Relaxed structures: BaGeF6

In strained BaGeF6, one Ge atom in 4 was replaced by B or Al. All runs used one cell of 32 atoms, in which the atoms and the lattice normal to the strained plane relaxed.

BaGeF6 (R-3m), under +1.6% of biaxial strain in the (0001) plane, relaxed in PBE (GPAW):
{"group": "R-3m", "cell": {"a": 7.617, "c": 7.164}, "sites": [["Ba", "3b", 0, 0, 0.5], ["F", "18h", 0.11, 0.555, 0.82], ["Ge", "3a", 0, 0, 0]]}

B substituting for Ge in BaGeF6 (R-3m), under +1.6% of biaxial strain in the (0001) plane, 1 in 4, spin-polarized, relaxed in PBE (GPAW):
32
Lattice="7.6173 0 0.0031 -3.8086 -6.5968 0.2325 -0.0038 4.7317 -9.752" pbc="T T T"
F 6.09 3.93 -8.893
F 3.837 -1.006 -8.693
Ba 3.764 2.444 -8.467
F 1.299 0.815 -8.321
F -1.259 0.984 -8.262
F -0.133 -1.3 -8.244
F 1.354 3.402 -8.237
Ge -0.01 0.173 -7.172
F 1.281 -0.595 -6.113
F 3.908 0.94 -6.057
F 0.089 1.653 -6.105
Ba 3.918 -2.058 -5.97
F -1.277 -0.508 -6.034
F 1.399 -3.458 -5.73
F -1.142 -3.424 -5.681
Ge 3.941 2.365 -4.881
F 2.671 1.55 -3.847
F 5.212 1.597 -3.8
Ba 0.11 0.196 -3.563
F 0.094 -2.807 -3.471
F 2.526 -1.362 -3.497
F 3.903 -3.516 -3.431
F 5.084 -1.262 -3.419
Ge 3.797 -2.039 -2.361
F -2.465 -5.25 -1.294
F 2.554 -2.858 -1.272
F 3.668 -0.568 -1.287
F 5.112 -2.676 -1.215
Ba -0.041 -4.316 -1.064
F 0.048 -0.847 -0.836
F 2.278 -5.807 -0.643
B 6.89 0 -0.005

Al substituting for Ge in BaGeF6 (R-3m), under +1.6% of biaxial strain in the (0001) plane, 1 in 4, spin-polarized, relaxed in PBE (GPAW):
{"group": "R-3", "cell": {"a": 7.617, "c": 28.661}, "sites": [["Al", "3b", 0, 0, 0.5], ["Ba", "6c", 0, 0, 0.1247], ["Ba", "6c", 0, 0, 0.3763], ["F", "18f", 0.1097, 0.5542, 0.9551], ["F", "18f", 0.11, 0.5543, 0.705], ["F", "18f", 0.1101, 0.5546, 0.4548], ["F", "18f", 0.1106, 0.5552, 0.2049], ["Ge", "3a", 0, 0, 0], ["Ge", "6c", 0, 0, 0.2504]]}
